Triclinic Ga4TeSeS2 from first principles

Ga4TeSeS2 was built from In4TeSeS2 (Cm; itself made from InSe by substitution) by rearranging the S and Te atoms into a pattern of space group P1, then replacing In by Ga.

Method
We optimised the atoms and lattice with plane-wave HSE06+D3 in VASP. For comparison we relaxed it with r2SCAN+D3(BJ) (VASP).

Computing times, on virtual CPUs of a shared Intel Xeon server
Method | k-points | One run
HSE06+D3 (VASP) | 2×2×2 | 11 min on 16 CPUs
r2SCAN+D3(BJ) (VASP) | 4×4×3 | 3.8 min on 12 CPUs
v2-sregTM (VASP) | 4×4×3 | 4.5 min on 6 CPUs
PBEsol0 (VASP) | 2×2×2 | 4.8 min on 16 CPUs
One run is the wall time to compute the 16-atom cell from scratch, at fixed geometry with those k-points, plus any analysis of its bands, orbitals and charges, which differs between methods. Semilocal runs correct the energies, forces and stresses of HSE06+D3 (VASP) for a coarse k-mesh, and a single run's time leaves them out.

Spin-orbit coupling is left out of the properties listed below, though the crystal holds Te. The formation energy's elemental references include the S8 molecule. HSE06+D3 (VASP): In tests on layered crystals, this functional mostly had a layer's own lattice within 1%, but put the layers 2 to 3% too far apart. The HSE06+D3 k-mesh is coarse, which can put its gap about 0.05 eV off.

Structure
The crystal is triclinic (P1). Its primitive cell in POSCAR format:
Ga4TeSeS2
1.0
-0.8362 3.7425 6.436
1.0049 3.7306 -6.4052
-8.3544 -2.0393 0.0135
S Te Se Ga
4 2 2 8
Direct
0.194 0.8838 0.1056
0.0838 0.6731 0.5629
0.1949 0.3844 0.1064
0.6947 0.8833 0.1037
0.7061 0.4032 0.1502
0.5736 0.1536 0.5184
0.5789 0.666 0.5455
0.0793 0.1639 0.5411
0.9445 0.8853 0.6841
0.4372 0.3891 0.6856
0.0039 0.0034 0.9827
0.4965 0.5072 0.9832
0.4331 0.8781 0.6871
0.9515 0.3941 0.6844
0.4971 0.9925 0.9842
0.0154 0.5083 0.9824

Properties
Property | HSE06+D3 | r2SCAN+D3(BJ)
Band gap (eV) | 1.91 | 1.44
Formation energy (eV/atom) | n/a | −0.657
Volume per atom (Å³) | 24.91 | 24.73

In HSE06+D3 the gap is direct. Rev-vdW-DF2 in the program Quantum ESPRESSO disagrees on the band gap, giving 0.80 eV. The hybrid PBEsol0 in the program VASP disagrees on the band gap, giving 2.47 eV.

Stability
At 0 K, the machine-learned potential SevenNet-0+D3(BJ) finds no imaginary vibration at the zone centre.